Computed properties of In2BiSbS4 (C2/m)

In2BiSbS4 was built from Tl2BiSbS4 (C2/m; itself made from TlBiSe2 by substitution) by replacing Tl by In.

How was it computed?
We optimised the atoms and lattice with plane-wave PBEsol in VASP, keeping the symmetry. For comparison we relaxed it with the machine-learned potential PET-OMat-S.

Computing times, on virtual CPUs of a shared server
Method | k-points | One run
PBEsol (VASP) | 7×7×4 | 2.9 min on 2 CPUs
PET-OMat-S | n/a | under 1 s on 1 CPU
One run is the wall time to compute the 8-atom cell from scratch, at fixed geometry with those k-points, plus any analysis of its bands, orbitals and charges, which differs between methods.

The formation energy's elemental references include the S8 molecule.

Where are the atoms?
Monoclinic, C2/m (No. 12), with a = 13.952 Å, b = 4.036 Å, c = 6.988 Å, β = 99.6°
S 4i (0.1137, 0, 0.378), 4i (0.3841, 0, 0.135)
Sb 2d (0, 1/2, 1/2)
In 4i (0.7476, 0, 0.250)
Bi 2a (0, 0, 0)

In has 6 S at 2.97 to 3.00 Å; Bi has 6 S at 2.84 to 2.85 Å; Sb has 6 S at 2.78 to 2.79 Å.

What does the calculation predict?
Method | Formation energy (eV/atom) | Volume per atom (Å³) | Bulk modulus (GPa) | Highest TO phonon at Γ (cm⁻¹)
PBEsol | −0.332 | 24.25 | n/a | 218
PET-OMat-S | −0.310 | 26.18 | 44 | 225

It has no band gap in PBEsol.

What is known of its stability?
At 0 K, PBEsol finds no imaginary vibration at the zone centre, though PET-OMat-S finds it unstable, with imaginary vibration at the zone centre (down to 25i cm⁻¹).